Crystal record: Ba4RhAu (C2/m)

This crystal was modelled from Ba4PtPd (C2/m) by replacing Pd by Au, then replacing Pt by Rh.

r2SCAN: meta-GGA DFT (our DFT code), gave the structure
HSE06: hybrid DFT (our DFT code), relaxed for itself
PBEsol: plane-wave DFT (our DFT code), relaxed for itself
MACE-MPA-0: machine-learned potential, relaxed for itself

Computing times, on virtual CPUs of a shared AMD EPYC server
Method | k-points | One run
r2SCAN (our DFT code) | 8×5×8 | 2.1 min on 1 CPU
PBEsol (our DFT code) | 8×5×8 | 76 s on 1 CPU
r2SCAN (our DFT code, second run) | 8×5×8 | 97 s on 1 CPU
HSE06 (our DFT code) | 7×4×7 | 54 s on 8 CPUs
MACE-MPA-0 | n/a | under 1 s on 1 CPU
One run is the wall time to compute the 6-atom cell from scratch, at fixed geometry with those k-points, plus any analysis of its bands, orbitals and charges, which differs between methods.

HSE06 tends to make a metal's bands too wide and its moments too large, so a GGA is often nearer to measurement. The density of states is a broadened average over interpolated bands, and can be 20% or more from the value at the Fermi level itself.

{"space_group": "C2/m (No. 12)", "abc_angstrom": [16.945, 4.59, 8.067], "angles": [90, 116.93, 90], "sites": [["Au", "2a", 0, 0, 0], ["Ba", "4i", 0.1128, 0, 0.7585], ["Ba", "4i", 0.6118, 0, 0.2964], ["Rh", "2d", 0, 0.5, 0.5]]}

At 0 K, PBEsol finds no imaginary vibration at the zone centre.

Property | r2SCAN | HSE06 | PBEsol | MACE-MPA-0
Formation energy (eV/atom) | −0.409 | −0.411 | −0.338 | −0.365
Volume per atom (Å³) | 46.61 | 47.22 | 43.00 | 48.19
Bulk modulus (GPa) | 13 | n/a | 14 | 11
Density of states at E_F (states/eV per atom) | 0.55 | 0.49 | 0.51 | n/a
Shear modulus (GPa) | 5 | n/a | 6 | 6
Debye temperature from elasticity (K) | 94 | n/a | 101 | 99
Highest phonon at Γ (cm⁻¹) | n/a | 98 | 102 | 94

It has no band gap in r2SCAN. It has none in HSE06 either. Local-orbital LDA in the program SIESTA disagrees on the volume per atom, giving 39.40 Å³.